Computed properties of Mg4GeSe5 (I4/m)

This crystal was derived from Ca4GeS5 (I4) by replacing Ca by Mg, then replacing S by Se.

We optimised the atoms and lattice with plane-wave PBEsol in our DFT code, keeping the symmetry. For comparison we relaxed it with the hybrid HSE06 (our DFT code), the machine-learned potential PET-OMAD-S and r2SCAN (our DFT code).

Computing times, on virtual CPUs of a shared AMD EPYC server
Method | k-points | One run
PBEsol (our DFT code) | 6×6×6 | 37 s on 1 CPU
r2SCAN (our DFT code) | 6×6×6 | 36 s on 1 CPU
TASK (VASP) | 6×6×6 | not given
HSE06 (our DFT code) | 3×3×3 | 47 s on 1 CPU
HISS (our DFT code) | 3×3×3 | 53 s on 1 CPU
PET-OMAD-S | n/a | under 1 s on 1 CPU
One run is the wall time to compute the 10-atom cell from scratch, at fixed geometry with those k-points, plus any analysis of its bands, orbitals and charges, which differs between methods. Semilocal runs correct the energies, forces and stresses of HSE06 (our DFT code) and HISS (our DFT code) for a coarse k-mesh, and a single run's time leaves them out.

The HSE06 k-mesh is coarse, which can put its gap about 0.05 eV off.

The crystal is tetragonal (I4/m). Its primitive cell in POSCAR format:
Mg4GeSe5
1.0
-4.3321 4.3321 2.7472
4.3321 -4.3321 2.7472
4.3321 4.3321 -2.7472
Se Mg Ge
5 4 1
Direct
0.9991 0.9991 0
0.6005 0.8032 0.4056
0.1949 0.6005 0.7973
0.3976 0.1949 0.5944
0.8032 0.3976 0.2027
0.102 0.2986 0.4025
0.6995 0.102 0.8034
0.8961 0.6995 0.5975
0.2986 0.8961 0.1966
0.4991 0.4991 0

Mg has 6 Se at 2.71 to 2.75 Å; Ge has 6 Se at 2.75 to 2.78 Å.

Property | PBEsol | HSE06 | PET-OMAD-S | r2SCAN
Band gap (eV) | 1.03 | 1.51 | n/a | 1.28
Formation energy (eV/atom) | −1.045 | −1.137 | −1.050 | −1.177
Volume per atom (Å³) | 20.62 | 20.88 | 20.55 | 20.98
Mean static permittivity | 67.6 | n/a | n/a | n/a
Bulk modulus (GPa) | 65 | 66 | 62 | 65
Harmonic-mean electron mass (m_e) | n/a | 0.150 | n/a | 0.154
Harmonic-mean hole mass (m_e) | 0.22 | 0.21 | n/a | 0.22
Long-wavelength refractive index | 3.32 | n/a | n/a | 3.09

In PBEsol the gap is indirect; the valence edge is mainly Se p and Ge s.

At 0 K, PBEsol finds no imaginary vibration at the zone centre, though r2SCAN finds it unstable, with imaginary vibration at the zone centre (down to 73i cm⁻¹).